Relaxed structures: TiCo3

Films of TiCo3 were cut with (0001) or (10-10) faces. Each has the bulk's composition, and bare surfaces. The in-plane lattice was held at the bulk's, and all atoms relaxed.

TiCo3 (P63/mmc), spin-polarized, relaxed in PBEsol:
{"group": "P6_3/mmc", "cell": {"a": 5.044, "c": 4.079}, "sites": [["Co", "6h", 0.1621, 0.3241, 0.25], ["Ti", "2d", "1/3", "2/3", 0.75]]}

TiCo3 (P63/mmc), spin-polarized, relaxed in r2SCAN (doubtful):
{"group": "P6_3/mmc", "cell": {"a": 5.036, "c": 4.24}, "sites": [["Co", "6h", 0.1618, 0.3236, 0.25], ["Ti", "2d", "1/3", "2/3", 0.75]]}

The (0001) surface of TiCo3 (P63/mmc), 8.2 Å film, spin-polarized, relaxed in PBEsol:
16
Lattice="5.0439 0 0 -2.5219 4.3681 0 0 0 19.1183" pbc="T T F"
Co 0 1.449 6.532
Co -1.267 3.644 6.532
Co 1.267 3.644 6.532
Ti 2.522 1.456 6.587
Co 1.222 0.706 8.509
Co 3.822 0.706 8.509
Co 2.522 2.957 8.509
Ti 0 2.912 8.592
Ti 2.522 1.456 10.527
Co 0 1.411 10.61
Co -1.3 3.663 10.61
Co 1.3 3.663 10.61
Ti 0 2.912 12.532
Co 1.255 0.724 12.586
Co 3.789 0.724 12.586
Co 2.522 2.919 12.586

The (0001) surface of TiCo3 (P63/mmc), 8.2 Å film, spin-polarized, relaxed in r2SCAN (doubtful):
16
Lattice="5.0363 0 0 -2.5181 4.3616 0 0 0 19.1183" pbc="T T F"
Co 0 1.446 6.446
Ti 2.518 1.454 6.402
Co -1.266 3.638 6.446
Co 1.266 3.638 6.446
Co 1.219 0.704 8.462
Co 3.818 0.704 8.462
Co 2.518 2.954 8.462
Ti 0 2.908 8.664
Ti 2.518 1.454 10.454
Co 0 1.407 10.656
Co -1.299 3.658 10.656
Co 1.299 3.658 10.656
Co 1.252 0.723 12.672
Co 3.784 0.723 12.672
Ti 0 2.908 12.716
Co 2.518 2.915 12.672

The (10-10) surface of TiCo3 (P63/mmc), 8.7 Å film, spin-polarized, relaxed in PBEsol:
16
Lattice="5.0439 0 0 0 4.0789 0 0 0 20.2802" pbc="T T F"
Ti 0 1.02 6.599
Co 2.522 1.02 6.704
Co 1.318 3.059 7.2
Co 3.725 3.059 7.2
Co 1.269 1.02 8.693
Co 3.775 1.02 8.693
Co 2.522 3.059 9.317
Ti 0 3.059 9.397
Ti 2.522 1.02 10.883
Co 0 1.02 10.964
Co 1.253 3.059 11.587
Co 3.791 3.059 11.587
Co 1.204 1.02 13.08
Co 3.84 1.02 13.08
Co 0 3.059 13.576
Ti 2.522 3.059 13.681

The (10-10) surface of TiCo3 (P63/mmc), 8.7 Å film, spin-polarized, relaxed in r2SCAN (doubtful):
16
Lattice="5.0363 0 0 0 4.2403 0 0 0 20.2802" pbc="T T F"
Ti 0 1.06 6.483
Co 2.518 1.06 6.618
Co 1.352 3.18 7.157
Co 3.684 3.18 7.157
Co 1.245 1.06 8.616
Co 3.791 1.06 8.616
Co 2.518 3.18 9.295
Ti 0 3.18 9.49
Ti 2.518 1.06 10.79
Co 0 1.06 10.985
Co 1.273 3.18 11.664
Co 3.764 3.18 11.664
Co 1.166 1.06 13.123
Co 3.871 1.06 13.123
Co 0 3.18 13.662
Ti 2.518 3.18 13.797
